Orthorhombic CaYGe2 from first principles

This crystal was modelled from CaYSi2 (Amm2) by replacing Si by Ge.

How was it computed?
Our DFT code relaxed the cell in r2SCAN, with our DFT code's soft PAW datasets, plane waves to 500 eV, Gaussian smearing of 0.1 eV. A copy was also relaxed with PBEsol (our DFT code).

Computing times, on virtual CPUs of a shared AMD EPYC server
Method | k-points | One run
r2SCAN (our DFT code) | 11×10×10 | 76 s on 1 CPU
PBEsol (our DFT code) | 11×10×10 | 46 s on 1 CPU
TPSS (VASP) | 11×10×10 | not given
HSE06 (our DFT code) | 9×8×8 | 52 s on 6 CPUs
HSEsol (our DFT code) | 9×8×8 | 72 s on 6 CPUs
One run is the wall time to compute the 4-atom cell from scratch, at fixed geometry with those k-points, plus any analysis of its bands, orbitals and charges, which differs between methods.

The plasma energy is the unscreened one, from the bands' slopes on the Fermi surface, which was sampled on a fine grid of its own, and not on the k-mesh. It is not the plasmon's energy, which is shifted by transitions between bands. Among metals that have been measured, Drude fits to optical data mostly come within 10% of such values for simple and noble metals. They are up to about 40% lower for transition metals and their compounds, and lower still for strongly correlated ones. The mean over directions is a root mean square. The resistivity is only the part that phonons cause in a perfect, ordered crystal, by the Boltzmann equation with harmonic phonons and no thermal expansion. In tests, half of 74 compounds measured 1.1 to 2 times r2SCAN's value, or 1.2 to 2.1 times PBEsol's, in part from their defects. A quarter measured more, carbides often several times as much, and a few about a third less than was computed. The mean over directions is the inverse of the mean conductivity, and is near a polycrystal's value.

Where are the atoms?
data_CaYGe2
_symmetry_space_group_name_H-M 'Amm2'
_symmetry_Int_Tables_number 38
_cell_length_a 3.942
_cell_length_b 4.409
_cell_length_c 10.79
_cell_angle_alpha 90
_cell_angle_beta 90
_cell_angle_gamma 90
loop_
_atom_site_label
_atom_site_fract_x
_atom_site_fract_y
_atom_site_fract_z
Ge1 0 0 0.2761
Ge2 0.5 0 0.4364
Ca1 0 0 0.9978
Y1 0.5 0 0.7215

What is known of its stability?
At 0 K, r2SCAN finds no imaginary vibration in a supercell of 144 atoms.

What does the calculation predict?
Formation energy (eV/atom): r2SCAN gives −0.832, PBEsol gives −0.806
Volume per atom (Å³): r2SCAN gives 23.44, PBEsol gives 22.77
Resistivity from phonons at 300 K (mean over directions), in μΩ cm: r2SCAN gives 50.2, PBEsol gives 39.3
Drude plasma energy (mean over directions), in eV: r2SCAN gives 3.34, PBEsol gives 3.34

It has no band gap in r2SCAN, and the states at the Fermi level are mainly Y d and Ge p. It has none in HSE06 or HSEsol either.